HfMn2Pd9 (R-3m)

The starting structure is that of ZrTi2Ni9 (R-3m), with Ti replaced by Mn, Ni replaced by Pd, and Zr replaced by Hf.

Method
VASP relaxed the atoms and the lattice in PBE, with PBE PAW potentials (Mn_pv, Pd, Hf_pv), a 520 eV cutoff, Gaussian smearing of 0.1 eV and 6×6×6 k-points along the computed cell's own vectors. The spins are collinear and spin–orbit coupling is left out, so no moment has an orbital part. An atom's moment is the part within a sphere round it, so the atoms' moments needn't add up to the cell's. In a test, such moments on V to Ni lay typically 0.2 to 0.4 μB from measured ordered moments. In a test, a search of spin orders like the one below ended with antiparallel spins for three in four known antiferromagnets, and with parallel ones for seven in eight ferromagnets.

Computing times, on virtual CPUs of a shared Intel Xeon server
Method | k-points | Work | Runs | Total CPU time
PBE (VASP) | 6×6×6 | 1 cell of 12 atoms, relaxed | 8 | 3.4 h
A total includes any relaxation, mostly from another method's geometry, and further runs for band edges, spin states, other properties or references, whose cells and meshes can differ.

The PBE formation energy is against the pure elements, each relaxed by the same method, and has no fitted corrections. In a test on known compounds, such values lay typically 0.05 eV per atom from measured enthalpies, and over 0.18 in one case of ten. It doesn't show whether the crystal is stable against other compounds.

Structure
The crystal is trigonal (R-3m). Its 12-atom cell in POSCAR format:
HfMn2Pd9
1.0
2.8179 4.8808 0
-2.8179 4.8808 0
0 -3.2539 6.7768
Mn Pd Hf
2 9 1
Direct
0.7774 0.7774 0.3321
0.2226 0.2226 0.6679
0.5 0 0
0.5 0.5 0
0 0.5 0
0.22 0.7233 0.6665
0.7233 0.22 0.6665
0.7233 0.7233 0.6665
0.78 0.2767 0.3335
0.2767 0.78 0.3335
0.2767 0.2767 0.3335
0 0 0

Spin moments in μB, in the same order of atoms:
PBE: 3.96 −3.96 0.00 0.00 0.00 −0.01 −0.01 −0.01 0.01 0.01 0.01 0.00

Results
Property | Method and value
Net spin moment of the 12-atom cell | PBE gives 0.00 μB
Formation energy | PBE gives −0.435 eV/atom
Volume | PBE gives 15.53 Å³ per atom

In PBE the state given has antiparallel spins that cancel, and no gap or one of under 0.1 eV. Its spins started with sizes of 4 μB on Mn. The crystal was first relaxed from a start with parallel spins, and two other patterns of signs were then tried at that geometry. The lower lay 2 meV per atom of Mn below the first state, so it was relaxed in its turn and is the one given. The first had parallel spins, with a net moment of 9.02 μB for this cell. So small a difference leaves the true order open. The relaxation kept the symmetry of the atoms and their starting spins. Any distortions of under 0.02 Å were then averaged out.